Computed properties of Sr3CdIn6O12Te (R3m)

Sr3CdIn6O12Te was built from Sr4Al6O12Te (I-43m) by replacing Al by In, then replacing 25% of the Sr by Cd in an ordered pattern.

Method
Structure relaxed by r2SCAN in our DFT code. Also run on that structure: the hybrid HSE06 (VASP) and the hybrid DSH (our DFT code). Relaxed separately: PBEsol (our DFT code).

Computing times, on virtual CPUs of a shared Intel Xeon server
Method | k-points | One run
r2SCAN (our DFT code) | 3×3×3 | 1.9 min on 2 CPUs
PBEsol (our DFT code) | 3×3×3 | 72 s on 1 CPU
r2SCAN+D3(BJ)-ATM (our DFT code) | 3×3×3 | 89 s on 2 CPUs
HSE06 (VASP) | 2×2×2 | not given
DSH (our DFT code) | 2×2×2 | 2.7 min on 2 CPUs
One run is the wall time to compute the 23-atom cell from scratch, at fixed geometry with those k-points, plus any analysis of its bands, orbitals and charges, which differs between methods. One run of DSH (our DFT code) leaves out the run for its permittivity.

Spin-orbit coupling is left out of the properties listed below, though the crystal holds Te. DSH is the doubly screened hybrid on PBE, with full exact exchange at short range, a share 1/ε∞ at long range, and a range that follows from the valence electrons' density. By the cell's electronic permittivity in r2SCAN, 1/ε∞ is 28.8%.

Structure
{"space_group": "R3m (No. 160, hexagonal axes)", "abc_angstrom": [14.39, 14.39, 8.572], "angles": [90, 90, 120], "sites": [["O", "9b", 0.0807, 0.1613, 0.4991], ["O", "18c", 0.3964, 0.0588, 0.0584], ["O", "9b", 0.1832, 0.3665, 0.0586], ["In", "18c", 0.0894, 0.4201, 0.1566], ["Cd", "3a", 0, 0, 0.3835], ["Sr", "9b", 0.437, 0.2185, 0.1975], ["Te", "3a", 0, 0, 0.0611]]}

Sr has 3 O at 2.38 to 2.39 and 1 Te at 3.32 Å; Cd has 3 O at 2.24 and 1 Te at 2.76 Å; In has 4 O at 2.03 to 2.07 Å.

Properties
Property | Method and value
Band gap (eV) | r2SCAN gives 1.43, HSE06 gives 2.04, PBEsol gives 1.02, DSH gives 3.18
Formation energy (eV/atom) | r2SCAN gives −1.857, PBEsol gives −1.671
Volume per atom (Å³) | r2SCAN gives 22.28, PBEsol gives 22.03
Mean static permittivity | r2SCAN gives 9.2
Bulk modulus (GPa) | PBEsol gives 45
Harmonic-mean electron mass (m_e) | r2SCAN gives 0.357, PBEsol gives 0.337

In r2SCAN the gap is nearly direct; the valence edge is mainly Te p.

Stability
At 0 K, r2SCAN finds no imaginary vibration at the zone centre.